Relaxed structures: WMoC

One point defect at a time was put into WMoC: C vacancy; W vacancy; Mo-on-W antisite. The perfect cell has 24 atoms. Its lattice was held, and the atoms relaxed.

WMoC (P-3m1), relaxed in PBEsol (our DFT code):
{"group": "P-3m1", "cell": {"a": 3.033, "c": 9.271}, "sites": [["C", "2c", 0, 0, 0.2507], ["Mo", "2d", "1/3", "2/3", 0.8738], ["W", "2d", "1/3", "2/3", 0.3785]]}

WMoC (P-3m1), relaxed in vdW-DF2 (VASP):
{"group": "P-3m1", "cell": {"a": 3.122, "c": 9.526}, "sites": [["C", "2c", 0, 0, 0.2515], ["Mo", "2d", "1/3", "2/3", 0.8738], ["W", "2d", "1/3", "2/3", 0.3795]]}

WMoC (P-3m1), relaxed in r2SCAN+SOC (our DFT code):
{"group": "P-3m1", "cell": {"a": 3.05, "c": 9.307}, "sites": [["C", "2c", 0, 0, 0.2514], ["Mo", "2d", "1/3", "2/3", 0.8732], ["W", "2d", "1/3", "2/3", 0.379]]}

A neutral C vacancy in WMoC (P-3m1), 24-atom cell, relaxed in r2SCAN (our DFT code):
{"group": "P3m1", "cell": {"a": 6.102, "c": 9.305}, "sites": [["C", "1a", 0, 0, 0.7488], ["C", "3d", 0.0009, 0.5004, 0.2507], ["C", "3d", 0.5001, 0.0002, 0.749], ["Mo", "1b", "1/3", "2/3", 0.8749], ["Mo", "1c", "2/3", "1/3", 0.1287], ["Mo", "3d", 0.1574, 0.3149, 0.1286], ["Mo", "3d", 0.3325, 0.1663, 0.8749], ["W", "1b", "1/3", "2/3", 0.3749], ["W", "1c", "2/3", "1/3", 0.6217], ["W", "3d", 0.1664, 0.3329, 0.6219], ["W", "3d", 0.3181, 0.159, 0.375]]}

A neutral C vacancy in WMoC (P-3m1), 24-atom cell, relaxed in PBEsol (our DFT code):
{"group": "P3m1", "cell": {"a": 6.067, "c": 9.271}, "sites": [["C", "1b", "1/3", "2/3", 0.7496], ["C", "3d", 0.3332, 0.1666, 0.7498], ["C", "3d", 0.334, 0.167, 0.2501], ["Mo", "1a", 0, 0, 0.128], ["Mo", "1c", "2/3", "1/3", 0.8762], ["Mo", "3d", 0.0138, 0.5069, 0.1273], ["Mo", "3d", 0.167, 0.334, 0.8751], ["W", "1a", 0, 0, 0.6212], ["W", "1c", "2/3", "1/3", 0.375], ["W", "3d", 0.0003, 0.5002, 0.6224], ["W", "3d", 0.1726, 0.3451, 0.3753]]}

A neutral C vacancy in WMoC (P-3m1), 24-atom cell, relaxed in vdW-DF2 (VASP):
{"group": "P3m1", "cell": {"a": 6.244, "c": 9.526}, "sites": [["C", "1a", 0, 0, 0.7486], ["C", "3d", 0.0008, 0.5004, 0.251], ["C", "3d", 0.5002, 0.0003, 0.7489], ["Mo", "1b", "1/3", "2/3", 0.8749], ["Mo", "1c", "2/3", "1/3", 0.1292], ["Mo", "3d", 0.1568, 0.3136, 0.1278], ["Mo", "3d", 0.3321, 0.1661, 0.8758], ["W", "1b", "1/3", "2/3", 0.3746], ["W", "1c", "2/3", "1/3", 0.6216], ["W", "3d", 0.1663, 0.3327, 0.6212], ["W", "3d", 0.3155, 0.1578, 0.3755]]}

A neutral C vacancy in WMoC (P-3m1), 24-atom cell, relaxed in r2SCAN+SOC (our DFT code):
{"group": "P3m1", "cell": {"a": 6.1, "c": 9.307}, "sites": [["C", "1a", 0, 0, 0.7488], ["C", "3d", 0.0009, 0.5004, 0.2507], ["C", "3d", 0.5, 0.0001, 0.749], ["Mo", "1b", "1/3", "2/3", 0.8748], ["Mo", "1c", "2/3", "1/3", 0.1286], ["Mo", "3d", 0.1574, 0.3148, 0.1286], ["Mo", "3d", 0.3325, 0.1663, 0.875], ["W", "1b", "1/3", "2/3", 0.3748], ["W", "1c", "2/3", "1/3", 0.6218], ["W", "3d", 0.1664, 0.3329, 0.6219], ["W", "3d", 0.3182, 0.1591, 0.375]]}

A neutral W vacancy in WMoC (P-3m1), 24-atom cell, relaxed in r2SCAN (our DFT code):
{"group": "P3m1", "cell": {"a": 6.102, "c": 9.305}, "sites": [["C", "1c", "2/3", "1/3", 0.2509], ["C", "1c", "2/3", "1/3", 0.7437], ["C", "3d", 0.1635, 0.327, 0.2569], ["C", "3d", 0.167, 0.334, 0.749], ["Mo", "1a", 0, 0, 0.8764], ["Mo", "1b", "1/3", "2/3", 0.1191], ["Mo", "3d", 0.3226, 0.1613, 0.129], ["Mo", "3d", 0.5003, 0.0006, 0.8733], ["W", "1b", "1/3", "2/3", 0.6175], ["W", "3d", 0.0068, 0.5034, 0.372], ["W", "3d", 0.3346, 0.1673, 0.6246]]}

A neutral W vacancy in WMoC (P-3m1), 24-atom cell, relaxed in PBEsol (our DFT code):
{"group": "P3m1", "cell": {"a": 6.067, "c": 9.271}, "sites": [["C", "1c", "2/3", "1/3", 0.2497], ["C", "1c", "2/3", "1/3", 0.7446], ["C", "3d", 0.1624, 0.3248, 0.2568], ["C", "3d", 0.1669, 0.3338, 0.7494], ["Mo", "1a", 0, 0, 0.8761], ["Mo", "1b", "1/3", "2/3", 0.1205], ["Mo", "3d", 0.3233, 0.1617, 0.1283], ["Mo", "3d", 0.5003, 0.0006, 0.8735], ["W", "1b", "1/3", "2/3", 0.6182], ["W", "3d", 0.0061, 0.5031, 0.3718], ["W", "3d", 0.3347, 0.1673, 0.6243]]}

A neutral W vacancy in WMoC (P-3m1), 24-atom cell, relaxed in vdW-DF2 (VASP):
{"group": "P3m1", "cell": {"a": 6.244, "c": 9.526}, "sites": [["C", "1c", "2/3", "1/3", 0.2514], ["C", "1c", "2/3", "1/3", 0.7434], ["C", "3d", 0.1645, 0.3291, 0.2568], ["C", "3d", 0.167, 0.3341, 0.7488], ["Mo", "1a", 0, 0, 0.8773], ["Mo", "1b", "1/3", "2/3", 0.117], ["Mo", "3d", 0.3216, 0.1608, 0.1293], ["Mo", "3d", 0.5, 0, 0.874], ["W", "1b", "1/3", "2/3", 0.6162], ["W", "3d", 0.0071, 0.5036, 0.3723], ["W", "3d", 0.3349, 0.1674, 0.6243]]}

A neutral W vacancy in WMoC (P-3m1), 24-atom cell, relaxed in r2SCAN+SOC (our DFT code):
{"group": "P3m1", "cell": {"a": 6.1, "c": 9.307}, "sites": [["C", "1c", "2/3", "1/3", 0.2511], ["C", "1c", "2/3", "1/3", 0.7438], ["C", "3d", 0.1634, 0.3268, 0.2569], ["C", "3d", 0.167, 0.3339, 0.7489], ["Mo", "1a", 0, 0, 0.8763], ["Mo", "1b", "1/3", "2/3", 0.1194], ["Mo", "3d", 0.3226, 0.1613, 0.1291], ["Mo", "3d", 0.5003, 0.0006, 0.8732], ["W", "1b", "1/3", "2/3", 0.6174], ["W", "3d", 0.0069, 0.5035, 0.372], ["W", "3d", 0.3347, 0.1673, 0.6244]]}

A neutral Mo-on-W antisite in WMoC (P-3m1), 24-atom cell, relaxed in r2SCAN (our DFT code):
{"group": "P3m1", "cell": {"a": 6.102, "c": 9.305}, "sites": [["C", "1c", "2/3", "1/3", 0.2515], ["C", "1c", "2/3", "1/3", 0.7478], ["C", "3d", 0.1668, 0.3337, 0.749], ["C", "3d", 0.1679, 0.3357, 0.251], ["Mo", "1a", 0, 0, 0.3777], ["Mo", "1a", 0, 0, 0.8738], ["Mo", "1b", "1/3", "2/3", 0.1246], ["Mo", "3d", 0.3321, 0.1661, 0.1273], ["Mo", "3d", 0.5002, 0.0004, 0.8734], ["W", "1b", "1/3", "2/3", 0.6207], ["W", "3d", 0.0005, 0.5003, 0.379], ["W", "3d", 0.3329, 0.1664, 0.6217]]}

A neutral Mo-on-W antisite in WMoC (P-3m1), 24-atom cell, relaxed in PBEsol (our DFT code):
{"group": "P3m1", "cell": {"a": 6.067, "c": 9.271}, "sites": [["C", "1c", "2/3", "1/3", 0.2508], ["C", "1c", "2/3", "1/3", 0.7485], ["C", "3d", 0.1668, 0.3336, 0.7497], ["C", "3d", 0.1676, 0.3352, 0.2505], ["Mo", "1a", 0, 0, 0.377], ["Mo", "1a", 0, 0, 0.8743], ["Mo", "1b", "1/3", "2/3", 0.1244], ["Mo", "3d", 0.3323, 0.1662, 0.1267], ["Mo", "3d", 0.5002, 0.0003, 0.8739], ["W", "1b", "1/3", "2/3", 0.6212], ["W", "3d", 0.0004, 0.5002, 0.3786], ["W", "3d", 0.3327, 0.1664, 0.6219]]}

A neutral Mo-on-W antisite in WMoC (P-3m1), 24-atom cell, relaxed in vdW-DF2 (VASP):
{"group": "P3m1", "cell": {"a": 6.244, "c": 9.526}, "sites": [["C", "1a", 0, 0, 0.2516], ["C", "1a", 0, 0, 0.7476], ["C", "3d", 0.5002, 0.0004, 0.7489], ["C", "3d", 0.5014, 0.0028, 0.2511], ["Mo", "1b", "1/3", "2/3", 0.378], ["Mo", "1b", "1/3", "2/3", 0.8744], ["Mo", "1c", "2/3", "1/3", 0.1237], ["Mo", "3d", 0.1674, 0.3348, 0.1269], ["Mo", "3d", 0.333, 0.1665, 0.874], ["W", "1c", "2/3", "1/3", 0.62], ["W", "3d", 0.1669, 0.3339, 0.6212], ["W", "3d", 0.3339, 0.167, 0.3795]]}

A neutral Mo-on-W antisite in WMoC (P-3m1), 24-atom cell, relaxed in r2SCAN+SOC (our DFT code):
{"group": "P3m1", "cell": {"a": 6.1, "c": 9.307}, "sites": [["C", "1c", "2/3", "1/3", 0.2515], ["C", "1c", "2/3", "1/3", 0.7478], ["C", "3d", 0.1669, 0.3337, 0.749], ["C", "3d", 0.1679, 0.3358, 0.2511], ["Mo", "1a", 0, 0, 0.3775], ["Mo", "1a", 0, 0, 0.8738], ["Mo", "1b", "1/3", "2/3", 0.1246], ["Mo", "3d", 0.3321, 0.166, 0.1273], ["Mo", "3d", 0.5002, 0.0004, 0.8734], ["W", "1b", "1/3", "2/3", 0.6207], ["W", "3d", 0.0005, 0.5003, 0.379], ["W", "3d", 0.3329, 0.1665, 0.6217]]}
